Relaxed structures: LaAl2Si2

Biaxial strain was applied to LaAl2Si2 in the (0001) plane. Positive strain is tensile. Indices refer to the conventional cell of the ordered crystal (P-3m1). The atoms and the rest of the lattice relaxed, so that the only stress is the imposed one.

LaAl2Si2 (P-3m1), relaxed in PBEsol+D3 (GPAW):
{"group": "P-3m1", "cell": {"a": 4.19, "c": 6.874}, "sites": [["Al", "2d", "1/3", "2/3", 0.3635], ["La", "1a", 0, 0, 0], ["Si", "2d", "1/3", "2/3", 0.7308]]}

LaAl2Si2 (P-3m1), relaxed in r2SCAN+rVV10 (VASP):
{"group": "P-3m1", "cell": {"a": 4.214, "c": 7.024}, "sites": [["Al", "2d", "1/3", "2/3", 0.3656], ["La", "1a", 0, 0, 0], ["Si", "2d", "1/3", "2/3", 0.7257]]}

LaAl2Si2 (P-3m1), relaxed in HISS (our DFT code):
{"group": "P-3m1", "cell": {"a": 4.216, "c": 6.999}, "sites": [["Al", "2d", "1/3", "2/3", 0.3638], ["La", "1a", 0, 0, 0], ["Si", "2d", "1/3", "2/3", 0.7246]]}

LaAl2Si2 (P-3m1), +1% biaxial strain in the (0001) plane, relaxed in r2SCAN (our DFT code):
{"group": "P-3m1", "cell": {"a": 4.268, "c": 6.989}, "sites": [["Al", "2d", "1/3", "2/3", 0.3639], ["La", "1a", 0, 0, 0], ["Si", "2d", "1/3", "2/3", 0.7252]]}

LaAl2Si2 (P-3m1), +1% biaxial strain in the (0001) plane, relaxed in PBEsol (our DFT code):
{"group": "P-3m1", "cell": {"a": 4.253, "c": 6.863}, "sites": [["Al", "2d", "1/3", "2/3", 0.3606], ["La", "1a", 0, 0, 0], ["Si", "2d", "1/3", "2/3", 0.7293]]}

LaAl2Si2 (P-3m1), +1% biaxial strain in the (0001) plane, relaxed in PBEsol+D3 (GPAW):
{"group": "P-3m1", "cell": {"a": 4.232, "c": 6.815}, "sites": [["Al", "2d", "1/3", "2/3", 0.3613], ["La", "1a", 0, 0, 0], ["Si", "2d", "1/3", "2/3", 0.7308]]}

LaAl2Si2 (P-3m1), +1% biaxial strain in the (0001) plane, relaxed in r2SCAN-L (VASP):
{"group": "P-3m1", "cell": {"a": 4.256, "c": 6.949}, "sites": [["Al", "2d", "1/3", "2/3", 0.363], ["La", "1a", 0, 0, 0], ["Si", "2d", "1/3", "2/3", 0.7246]]}

LaAl2Si2 (P-3m1), +1% biaxial strain in the (0001) plane, relaxed in r2SCAN+rVV10 (VASP):
{"group": "P-3m1", "cell": {"a": 4.256, "c": 6.969}, "sites": [["Al", "2d", "1/3", "2/3", 0.3638], ["La", "1a", 0, 0, 0], ["Si", "2d", "1/3", "2/3", 0.7256]]}

LaAl2Si2 (P-3m1), +1% biaxial strain in the (0001) plane, relaxed in HSE06 (our DFT code):
{"group": "P-3m1", "cell": {"a": 4.271, "c": 6.932}, "sites": [["Al", "2d", "1/3", "2/3", 0.3614], ["La", "1a", 0, 0, 0], ["Si", "2d", "1/3", "2/3", 0.7257]]}

LaAl2Si2 (P-3m1), +1% biaxial strain in the (0001) plane, relaxed in HISS (our DFT code):
{"group": "P-3m1", "cell": {"a": 4.259, "c": 6.946}, "sites": [["Al", "2d", "1/3", "2/3", 0.362], ["La", "1a", 0, 0, 0], ["Si", "2d", "1/3", "2/3", 0.7246]]}

LaAl2Si2 (P-3m1), +2% biaxial strain in the (0001) plane, relaxed in r2SCAN (our DFT code):
{"group": "P-3m1", "cell": {"a": 4.31, "c": 6.936}, "sites": [["Al", "2d", "1/3", "2/3", 0.3623], ["La", "1a", 0, 0, 0], ["Si", "2d", "1/3", "2/3", 0.7252]]}

LaAl2Si2 (P-3m1), +2% biaxial strain in the (0001) plane, relaxed in PBEsol (our DFT code):
{"group": "P-3m1", "cell": {"a": 4.295, "c": 6.804}, "sites": [["Al", "2d", "1/3", "2/3", 0.3587], ["La", "1a", 0, 0, 0], ["Si", "2d", "1/3", "2/3", 0.7294]]}

LaAl2Si2 (P-3m1), +2% biaxial strain in the (0001) plane, relaxed in PBEsol+D3 (GPAW):
{"group": "P-3m1", "cell": {"a": 4.274, "c": 6.757}, "sites": [["Al", "2d", "1/3", "2/3", 0.3592], ["La", "1a", 0, 0, 0], ["Si", "2d", "1/3", "2/3", 0.7308]]}

LaAl2Si2 (P-3m1), +2% biaxial strain in the (0001) plane, relaxed in r2SCAN-L (VASP):
{"group": "P-3m1", "cell": {"a": 4.298, "c": 6.897}, "sites": [["Al", "2d", "1/3", "2/3", 0.3615], ["La", "1a", 0, 0, 0], ["Si", "2d", "1/3", "2/3", 0.7247]]}

LaAl2Si2 (P-3m1), +2% biaxial strain in the (0001) plane, relaxed in r2SCAN+rVV10 (VASP):
{"group": "P-3m1", "cell": {"a": 4.298, "c": 6.915}, "sites": [["Al", "2d", "1/3", "2/3", 0.3622], ["La", "1a", 0, 0, 0], ["Si", "2d", "1/3", "2/3", 0.7256]]}

LaAl2Si2 (P-3m1), +2% biaxial strain in the (0001) plane, relaxed in HSE06 (our DFT code):
{"group": "P-3m1", "cell": {"a": 4.313, "c": 6.881}, "sites": [["Al", "2d", "1/3", "2/3", 0.3596], ["La", "1a", 0, 0, 0], ["Si", "2d", "1/3", "2/3", 0.7258]]}

LaAl2Si2 (P-3m1), +2% biaxial strain in the (0001) plane, relaxed in HISS (our DFT code):
{"group": "P-3m1", "cell": {"a": 4.301, "c": 6.895}, "sites": [["Al", "2d", "1/3", "2/3", 0.3603], ["La", "1a", 0, 0, 0], ["Si", "2d", "1/3", "2/3", 0.7246]]}

LaAl2Si2 (P-3m1), +3% biaxial strain in the (0001) plane, relaxed in r2SCAN (our DFT code):
{"group": "P-3m1", "cell": {"a": 4.353, "c": 6.887}, "sites": [["Al", "2d", "1/3", "2/3", 0.3607], ["La", "1a", 0, 0, 0], ["Si", "2d", "1/3", "2/3", 0.7254]]}

LaAl2Si2 (P-3m1), +3% biaxial strain in the (0001) plane, relaxed in PBEsol (our DFT code):
{"group": "P-3m1", "cell": {"a": 4.337, "c": 6.749}, "sites": [["Al", "2d", "1/3", "2/3", 0.3567], ["La", "1a", 0, 0, 0], ["Si", "2d", "1/3", "2/3", 0.7297]]}

LaAl2Si2 (P-3m1), +3% biaxial strain in the (0001) plane, relaxed in PBEsol+D3 (GPAW):
{"group": "P-3m1", "cell": {"a": 4.316, "c": 6.701}, "sites": [["Al", "2d", "1/3", "2/3", 0.3571], ["La", "1a", 0, 0, 0], ["Si", "2d", "1/3", "2/3", 0.731]]}

LaAl2Si2 (P-3m1), +3% biaxial strain in the (0001) plane, relaxed in r2SCAN-L (VASP):
{"group": "P-3m1", "cell": {"a": 4.34, "c": 6.843}, "sites": [["Al", "2d", "1/3", "2/3", 0.3593], ["La", "1a", 0, 0, 0], ["Si", "2d", "1/3", "2/3", 0.7248]]}

LaAl2Si2 (P-3m1), +3% biaxial strain in the (0001) plane, relaxed in r2SCAN+rVV10 (VASP):
{"group": "P-3m1", "cell": {"a": 4.34, "c": 6.865}, "sites": [["Al", "2d", "1/3", "2/3", 0.3606], ["La", "1a", 0, 0, 0], ["Si", "2d", "1/3", "2/3", 0.7258]]}

LaAl2Si2 (P-3m1), +3% biaxial strain in the (0001) plane, relaxed in HSE06 (our DFT code):
{"group": "P-3m1", "cell": {"a": 4.355, "c": 6.83}, "sites": [["Al", "2d", "1/3", "2/3", 0.3578], ["La", "1a", 0, 0, 0], ["Si", "2d", "1/3", "2/3", 0.7258]]}

LaAl2Si2 (P-3m1), +3% biaxial strain in the (0001) plane, relaxed in HISS (our DFT code):
{"group": "P-3m1", "cell": {"a": 4.343, "c": 6.845}, "sites": [["Al", "2d", "1/3", "2/3", 0.3586], ["La", "1a", 0, 0, 0], ["Si", "2d", "1/3", "2/3", 0.7247]]}

LaAl2Si2 (P-3m1), +3% biaxial strain in the (0001) plane, other dimensions held, relaxed in r2SCAN (our DFT code):
{"group": "P-3m1", "cell": {"a": 4.353, "c": 7.044}, "sites": [["Al", "2d", "1/3", "2/3", 0.3632], ["La", "1a", 0, 0, 0], ["Si", "2d", "1/3", "2/3", 0.7235]]}

LaAl2Si2 (P-3m1), +3% biaxial strain in the (0001) plane, other dimensions held, relaxed in PBEsol (our DFT code):
{"group": "P-3m1", "cell": {"a": 4.337, "c": 6.922}, "sites": [["Al", "2d", "1/3", "2/3", 0.3597], ["La", "1a", 0, 0, 0], ["Si", "2d", "1/3", "2/3", 0.7275]]}

LaAl2Si2 (P-3m1), +3% biaxial strain in the (0001) plane, other dimensions held, relaxed in PBEsol+D3 (GPAW):
{"group": "P-3m1", "cell": {"a": 4.316, "c": 6.874}, "sites": [["Al", "2d", "1/3", "2/3", 0.3602], ["La", "1a", 0, 0, 0], ["Si", "2d", "1/3", "2/3", 0.7291]]}

LaAl2Si2 (P-3m1), +3% biaxial strain in the (0001) plane, other dimensions held, relaxed in r2SCAN-L (VASP):
{"group": "P-3m1", "cell": {"a": 4.34, "c": 7.002}, "sites": [["Al", "2d", "1/3", "2/3", 0.362], ["La", "1a", 0, 0, 0], ["Si", "2d", "1/3", "2/3", 0.7231]]}

LaAl2Si2 (P-3m1), +3% biaxial strain in the (0001) plane, other dimensions held, relaxed in r2SCAN+rVV10 (VASP):
{"group": "P-3m1", "cell": {"a": 4.34, "c": 7.023}, "sites": [["Al", "2d", "1/3", "2/3", 0.363], ["La", "1a", 0, 0, 0], ["Si", "2d", "1/3", "2/3", 0.724]]}

LaAl2Si2 (P-3m1), +3% biaxial strain in the (0001) plane, other dimensions held, relaxed in HSE06 (our DFT code):
{"group": "P-3m1", "cell": {"a": 4.355, "c": 6.986}, "sites": [["Al", "2d", "1/3", "2/3", 0.3604], ["La", "1a", 0, 0, 0], ["Si", "2d", "1/3", "2/3", 0.724]]}

LaAl2Si2 (P-3m1), +3% biaxial strain in the (0001) plane, other dimensions held, relaxed in HISS (our DFT code):
{"group": "P-3m1", "cell": {"a": 4.343, "c": 6.999}, "sites": [["Al", "2d", "1/3", "2/3", 0.3611], ["La", "1a", 0, 0, 0], ["Si", "2d", "1/3", "2/3", 0.7229]]}
